Relaxed structures: Ca3GeO

A uniaxial stress strained Ca3GeO along [100]. Positive strain is tensile. The atoms and the rest of the lattice relaxed, so that the only stress is the imposed one.

Ca3GeO (Imma), relaxed in r2SCAN+D3(BJ)-ATM:
{"group": "Imma", "cell": {"a": 6.616, "b": 9.36, "c": 6.642}, "sites": [["Ca", "4e", 0, 0.25, 0.0383], ["Ca", "8g", 0.25, 0.0195, 0.75], ["Ge", "4e", 0, 0.25, 0.5009], ["O", "4a", 0, 0, 0]]}

Ca3GeO (Imma), -1% uniaxial strain along [100], relaxed in HSE06:
{"group": "Imma", "cell": {"a": 6.599, "b": 9.444, "c": 6.698}, "sites": [["Ca", "4e", 0, 0.25, 0.9642], ["Ca", "8g", 0.25, 0.0181, 0.25], ["Ge", "4e", 0, 0.25, 0.4997], ["O", "4a", 0, 0, 0]]}

Ca3GeO (Imma), -1% uniaxial strain along [100], relaxed in PBEsol:
{"group": "Imma", "cell": {"a": 6.534, "b": 9.349, "c": 6.636}, "sites": [["Ca", "4e", 0, 0.25, 0.9615], ["Ca", "8g", 0.25, 0.0195, 0.25], ["Ge", "4e", 0, 0.25, 0.4996], ["O", "4a", 0, 0, 0]]}

Ca3GeO (Imma), -1% uniaxial strain along [100], relaxed in r2SCAN:
{"group": "Imma", "cell": {"a": 6.58, "b": 9.417, "c": 6.686}, "sites": [["Ca", "4e", 0, 0.25, 0.9598], ["Ca", "8g", 0.25, 0.0205, 0.25], ["Ge", "4e", 0, 0.25, 0.4995], ["O", "4a", 0, 0, 0]]}

Ca3GeO (Imma), -1% uniaxial strain along [100], relaxed in r2SCAN+D3(BJ)-ATM:
{"group": "Imma", "cell": {"a": 6.55, "b": 9.373, "c": 6.656}, "sites": [["Ca", "4e", 0, 0.25, 0.9609], ["Ca", "8g", 0.25, 0.0199, 0.25], ["Ge", "4e", 0, 0.25, 0.4996], ["O", "4a", 0, 0, 0]]}

Ca3GeO (Imma), +1% uniaxial strain along [100], relaxed in HSE06:
{"group": "Imma", "cell": {"a": 6.733, "b": 9.414, "c": 6.676}, "sites": [["Ca", "4e", 0, 0.25, 0.9657], ["Ca", "8g", 0.25, 0.0174, 0.25], ["Ge", "4e", 0, 0.25, 0.4989], ["O", "4a", 0, 0, 0]]}

Ca3GeO (Imma), +1% uniaxial strain along [100], relaxed in PBEsol:
{"group": "Imma", "cell": {"a": 6.666, "b": 9.319, "c": 6.611}, "sites": [["Ca", "4e", 0, 0.25, 0.9627], ["Ca", "8g", 0.25, 0.019, 0.25], ["Ge", "4e", 0, 0.25, 0.4985], ["O", "4a", 0, 0, 0]]}

Ca3GeO (Imma), +1% uniaxial strain along [100], relaxed in r2SCAN:
{"group": "Imma", "cell": {"a": 6.713, "b": 9.39, "c": 6.66}, "sites": [["Ca", "4e", 0, 0.25, 0.9612], ["Ca", "8g", 0.25, 0.0198, 0.25], ["Ge", "4e", 0, 0.25, 0.4985], ["O", "4a", 0, 0, 0]]}

Ca3GeO (Imma), +1% uniaxial strain along [100], relaxed in r2SCAN+D3(BJ)-ATM:
{"group": "Imma", "cell": {"a": 6.682, "b": 9.347, "c": 6.629}, "sites": [["Ca", "4e", 0, 0.25, 0.9624], ["Ca", "8g", 0.25, 0.0191, 0.25], ["Ge", "4e", 0, 0.25, 0.4986], ["O", "4a", 0, 0, 0]]}

Ca3GeO (Imma), +2% uniaxial strain along [100], relaxed in HSE06:
{"group": "Imma", "cell": {"a": 6.799, "b": 9.399, "c": 6.666}, "sites": [["Ca", "4e", 0, 0.25, 0.9663], ["Ca", "8g", 0.25, 0.0172, 0.25], ["Ge", "4e", 0, 0.25, 0.4985], ["O", "4a", 0, 0, 0]]}

Ca3GeO (Imma), +2% uniaxial strain along [100], relaxed in PBEsol:
{"group": "Imma", "cell": {"a": 6.732, "b": 9.301, "c": 6.6}, "sites": [["Ca", "4e", 0, 0.25, 0.9637], ["Ca", "8g", 0.25, 0.0185, 0.25], ["Ge", "4e", 0, 0.25, 0.4981], ["O", "4a", 0, 0, 0]]}

Ca3GeO (Imma), +2% uniaxial strain along [100], relaxed in r2SCAN:
{"group": "Imma", "cell": {"a": 6.78, "b": 9.377, "c": 6.648}, "sites": [["Ca", "4e", 0, 0.25, 0.9617], ["Ca", "8g", 0.25, 0.0195, 0.25], ["Ge", "4e", 0, 0.25, 0.498], ["O", "4a", 0, 0, 0]]}

Ca3GeO (Imma), +2% uniaxial strain along [100], relaxed in r2SCAN+D3(BJ)-ATM:
{"group": "Imma", "cell": {"a": 6.748, "b": 9.333, "c": 6.616}, "sites": [["Ca", "4e", 0, 0.25, 0.963], ["Ca", "8g", 0.25, 0.0189, 0.25], ["Ge", "4e", 0, 0.25, 0.4981], ["O", "4a", 0, 0, 0]]}

Ca3GeO (Imma), +2% uniaxial strain along [100], other dimensions held, relaxed in HSE06:
{"group": "Imma", "cell": {"a": 6.799, "b": 9.429, "c": 6.687}, "sites": [["Ca", "4e", 0, 0.25, 0.9654], ["Ca", "8g", 0.25, 0.0176, 0.25], ["Ge", "4e", 0, 0.25, 0.4986], ["O", "4a", 0, 0, 0]]}

Ca3GeO (Imma), +2% uniaxial strain along [100], other dimensions held, relaxed in PBEsol:
{"group": "Imma", "cell": {"a": 6.732, "b": 9.334, "c": 6.624}, "sites": [["Ca", "4e", 0, 0.25, 0.9625], ["Ca", "8g", 0.25, 0.0191, 0.25], ["Ge", "4e", 0, 0.25, 0.4982], ["O", "4a", 0, 0, 0]]}

Ca3GeO (Imma), +2% uniaxial strain along [100], other dimensions held, relaxed in r2SCAN:
{"group": "Imma", "cell": {"a": 6.78, "b": 9.404, "c": 6.672}, "sites": [["Ca", "4e", 0, 0.25, 0.9607], ["Ca", "8g", 0.25, 0.02, 0.25], ["Ge", "4e", 0, 0.25, 0.4981], ["O", "4a", 0, 0, 0]]}

Ca3GeO (Imma), +2% uniaxial strain along [100], other dimensions held, relaxed in r2SCAN+D3(BJ)-ATM:
{"group": "Imma", "cell": {"a": 6.748, "b": 9.36, "c": 6.641}, "sites": [["Ca", "4e", 0, 0.25, 0.962], ["Ca", "8g", 0.25, 0.0194, 0.25], ["Ge", "4e", 0, 0.25, 0.4982], ["O", "4a", 0, 0, 0]]}
